Computed properties of LaAuO2 (P2/c)

This crystal was built from LaAuS2 (Pc) by replacing S by O.

Structure relaxed by r2SCAN in the program VASP. Relaxed separately: the hybrid HSE06 (VASP), PBEsol (VASP) and the machine-learned potential MACE-MPA-0+D3(BJ).

Computing times, on virtual CPUs of a shared Intel Xeon server
Method | k-points | One run
r2SCAN (VASP) | 9×4×6 | 2.9 min on 6 CPUs
PBEsol (VASP) | 9×4×6 | 2.7 min on 2 CPUs
MS2 (VASP) | 9×4×6 | 8.3 min on 2 CPUs
HSE06 (VASP) | 5×2×3 | 8.6 min on 16 CPUs
revM06 (VASP) | 5×2×3 | 4.6 min on 12 CPUs
MACE-MPA-0+D3(BJ) | n/a | under 1 s on 1 CPU
One run is the wall time to compute the 8-atom cell from scratch, at fixed geometry with those k-points, plus any analysis of its bands, orbitals and charges, which differs between methods. Semilocal runs correct the energies, forces and stresses of HSE06 (VASP) for a coarse k-mesh, and a single run's time leaves them out.

The HSE06 k-mesh is coarse, which can put its gap about 0.05 eV off.

The crystal is monoclinic, P2/c (No. 13), with a = 3.936 Å, b = 8.391 Å, c = 5.845 Å, β = 130.9°. Its sites are O 2e (0, 0.673, 1/4), 2e (0, 0.034, 1/4); La 2f (1/2, 0.142, 3/4); Au 2c (0, 1/2, 0). La has 6 O at 2.39 to 2.51 Å.

At 0 K, PBEsol finds no imaginary vibration at the zone centre.

Property | r2SCAN | HSE06 | PBEsol | MACE-MPA-0+D3(BJ)
Band gap (eV) | 1.46 | 2.11 | 1.02 | n/a
Formation energy (eV/atom) | −2.386 | −2.252 | −2.208 | −2.269
Volume per atom (Å³) | 18.24 | 18.24 | 17.76 | 18.03
Bulk modulus (GPa) | n/a | n/a | 111 | 99
Harmonic-mean electron mass (m_e) | 0.455 | n/a | 0.401 | n/a
Harmonic-mean hole mass (m_e) | 0.48 | n/a | 0.42 | n/a
Shear modulus (GPa) | n/a | n/a | 32 | 24
Debye temperature from elasticity (K) | n/a | n/a | 249 | 215
Highest TO phonon at Γ (cm⁻¹) | n/a | n/a | 551 | 476

In r2SCAN the gap is direct; the valence edge is mainly Au d and O p. revM06 typically makes a semiconductor's gap 1.3 eV too wide. The hybrid revM06 in the program VASP disagrees on the band gap, giving 3.61 eV. r2SCAN in the program GPAW has no result, as it didn't converge within the allowed steps.